Relaxed structures: VW

Biaxial strain was applied to VW in the (111) plane. Positive strain is tensile. The atoms and the rest of the lattice relaxed, so that the only stress is the imposed one.

VW (Fd-3m), -0.75% biaxial strain in the (111) plane, relaxed in r2SCAN:
{"group": "R-3m", "cell": {"a": 4.319, "c": 10.772}, "sites": [["V", "6c", 0, 0, 0.3747], ["W", "6c", 0, 0, 0.1247]]}

VW (Fd-3m), -0.75% biaxial strain in the (111) plane, relaxed in PBEsol:
{"group": "R-3m", "cell": {"a": 4.295, "c": 10.702}, "sites": [["V", "6c", 0, 0, 0.1253], ["W", "6c", 0, 0, 0.3753]]}

VW (Fd-3m), -0.75% biaxial strain in the (111) plane, relaxed in r2SCAN+SOC:
{"group": "R-3m", "cell": {"a": 4.319, "c": 10.768}, "sites": [["V", "6c", 0, 0, 0.3747], ["W", "6c", 0, 0, 0.1247]]}

VW (Fd-3m), -0.75% biaxial strain in the (111) plane, relaxed in HSE06:
{"group": "R-3m", "cell": {"a": 4.307, "c": 10.854}, "sites": [["V", "6c", 0, 0, 0.3744], ["W", "6c", 0, 0, 0.1243]]}

VW (Fd-3m), +0.75% biaxial strain in the (111) plane, relaxed in r2SCAN:
{"group": "R-3m", "cell": {"a": 4.385, "c": 10.563}, "sites": [["V", "6c", 0, 0, 0.3753], ["W", "6c", 0, 0, 0.1253]]}

VW (Fd-3m), +0.75% biaxial strain in the (111) plane, relaxed in PBEsol:
{"group": "R-3m", "cell": {"a": 4.36, "c": 10.509}, "sites": [["V", "6c", 0, 0, 0.3753], ["W", "6c", 0, 0, 0.1253]]}

VW (Fd-3m), +0.75% biaxial strain in the (111) plane, relaxed in r2SCAN+SOC:
{"group": "R-3m", "cell": {"a": 4.384, "c": 10.563}, "sites": [["V", "6c", 0, 0, 0.3753], ["W", "6c", 0, 0, 0.1253]]}

VW (Fd-3m), +0.75% biaxial strain in the (111) plane, relaxed in HSE06:
{"group": "R-3m", "cell": {"a": 4.372, "c": 10.465}, "sites": [["V", "6c", 0, 0, 0.3757], ["W", "6c", 0, 0, 0.1257]]}

VW (Fd-3m), +1.5% biaxial strain in the (111) plane, relaxed in r2SCAN:
{"group": "R-3m", "cell": {"a": 4.417, "c": 10.481}, "sites": [["V", "6c", 0, 0, 0.3757], ["W", "6c", 0, 0, 0.1256]]}

VW (Fd-3m), +1.5% biaxial strain in the (111) plane, relaxed in PBEsol:
{"group": "R-3m", "cell": {"a": 4.393, "c": 10.429}, "sites": [["V", "6c", 0, 0, 0.3757], ["W", "6c", 0, 0, 0.1257]]}

VW (Fd-3m), +1.5% biaxial strain in the (111) plane, relaxed in r2SCAN+SOC:
{"group": "R-3m", "cell": {"a": 4.417, "c": 10.481}, "sites": [["V", "6c", 0, 0, 0.3757], ["W", "6c", 0, 0, 0.1257]]}

VW (Fd-3m), +1.5% biaxial strain in the (111) plane, relaxed in HSE06:
{"group": "R-3m", "cell": {"a": 4.404, "c": 10.379}, "sites": [["V", "6c", 0, 0, 0.3762], ["W", "6c", 0, 0, 0.1261]]}

VW (Fd-3m), +1.5% biaxial strain in the (111) plane, other dimensions held, relaxed in r2SCAN:
{"group": "R-3m", "cell": {"a": 4.417, "c": 10.66}, "sites": [["V", "6c", 0, 0, 0.3753], ["W", "6c", 0, 0, 0.1253]]}

VW (Fd-3m), +1.5% biaxial strain in the (111) plane, other dimensions held, relaxed in PBEsol:
{"group": "R-3m", "cell": {"a": 4.393, "c": 10.601}, "sites": [["V", "6c", 0, 0, 0.3753], ["W", "6c", 0, 0, 0.1253]]}

VW (Fd-3m), +1.5% biaxial strain in the (111) plane, other dimensions held, relaxed in r2SCAN+SOC:
{"group": "R-3m", "cell": {"a": 4.417, "c": 10.66}, "sites": [["V", "6c", 0, 0, 0.3753], ["W", "6c", 0, 0, 0.1253]]}

VW (Fd-3m), +1.5% biaxial strain in the (111) plane, other dimensions held, relaxed in HSE06:
{"group": "R-3m", "cell": {"a": 4.404, "c": 10.629}, "sites": [["V", "6c", 0, 0, 0.3754], ["W", "6c", 0, 0, 0.1254]]}
